Relaxed structures: YNbO4

Superlattices of YNbO4 and LuNbO4 were built with (001) interfaces. Each has n planes of Y and then n of Lu, and n was varied. Each stands free: its atoms and lattice relaxed, so the two kinds of layer share one in-plane lattice. The two pure crystals are given unstrained, in the same structure.

YLuNb2O8 (C2), 1 + 1 superlattice, relaxed in HSE06 (VASP):
{"group": "C2", "cell": {"a": 7.012, "b": 10.92, "c": 5.055, "beta": 131.55}, "sites": [["Lu", "2b", 0, 0.129, 0.5], ["Nb", "2a", 0, 0.3936, 0], ["Nb", "2b", 0, 0.6065, 0.5], ["O", "4c", 0.1571, 0.2899, 0.9076], ["O", "4c", 0.1609, 0.7091, 0.4122], ["O", "4c", 0.2465, 0.5329, 0.9559], ["O", "4c", 0.2471, 0.468, 0.454], ["Y", "2a", 0, 0.8711, 0]]}

YLuNb2O8 (C2), 1 + 1 superlattice, relaxed in PBEsol (VASP):
{"group": "C2", "cell": {"a": 6.968, "b": 10.842, "c": 5.041, "beta": 131.45}, "sites": [["Lu", "2a", 0, 0.1293, 0], ["Nb", "2a", 0, 0.6058, 0], ["Nb", "2b", 0, 0.3944, 0.5], ["O", "4c", 0.1578, 0.2878, 0.4072], ["O", "4c", 0.163, 0.7108, 0.9134], ["O", "4c", 0.2469, 0.5319, 0.4615], ["O", "4c", 0.2478, 0.4693, 0.9591], ["Y", "2b", 0, 0.8707, 0.5]]}

YLuNb2O8 (C2), 1 + 1 superlattice, relaxed in r2SCAN (VASP):
{"group": "C2", "cell": {"a": 7.051, "b": 10.912, "c": 5.076, "beta": 131.92}, "sites": [["Lu", "2a", 0, 0.1286, 0], ["Nb", "2a", 0, 0.6087, 0], ["Nb", "2b", 0, 0.3916, 0.5], ["O", "4c", 0.1593, 0.288, 0.4087], ["O", "4c", 0.1648, 0.7104, 0.9152], ["O", "4c", 0.2477, 0.533, 0.4558], ["O", "4c", 0.2487, 0.4684, 0.953], ["Y", "2b", 0, 0.8715, 0.5]]}

YLuNb2O8 (P-1), 2 + 2 superlattice, relaxed in PBEsol (VASP):
{"group": "P-1", "cell": {"a": 6.444, "b": 6.445, "c": 7.561, "alpha": 91.22, "beta": 91.17, "gamma": 114.54}, "sites": [["Lu", "2i", 0.0038, 0.7456, 0.8754], ["Nb", "2i", 0.0194, 0.2304, 0.6262], ["Nb", "2i", 0.4811, 0.2689, 0.8761], ["O", "2i", 0.0727, 0.1371, 0.8565], ["O", "2i", 0.1085, 0.1732, 0.3942], ["O", "2i", 0.1158, 0.5409, 0.672], ["O", "2i", 0.208, 0.6296, 0.0778], ["O", "2i", 0.292, 0.8671, 0.4172], ["O", "2i", 0.3782, 0.9572, 0.8325], ["O", "2i", 0.3865, 0.3263, 0.1044], ["O", "2i", 0.42, 0.359, 0.6463], ["Y", "2i", 0.4953, 0.7541, 0.6255]]}

YLuNb2O8 (P-1), 2 + 2 superlattice, relaxed in r2SCAN (VASP):
{"group": "P-1", "cell": {"a": 6.497, "b": 6.497, "c": 7.554, "alpha": 91.11, "beta": 91.08, "gamma": 114.25}, "sites": [["Lu", "2i", 0.0033, 0.7465, 0.8756], ["Nb", "2i", 0.0167, 0.2333, 0.6264], ["Nb", "2i", 0.4843, 0.2661, 0.8763], ["O", "2i", 0.0673, 0.1338, 0.8538], ["O", "2i", 0.111, 0.1782, 0.3971], ["O", "2i", 0.1169, 0.5415, 0.6713], ["O", "2i", 0.2072, 0.6282, 0.0784], ["O", "2i", 0.2923, 0.868, 0.4162], ["O", "2i", 0.3771, 0.9567, 0.8335], ["O", "2i", 0.3835, 0.3218, 0.1013], ["O", "2i", 0.4242, 0.3614, 0.6496], ["Y", "2i", 0.4963, 0.7534, 0.6256]]}
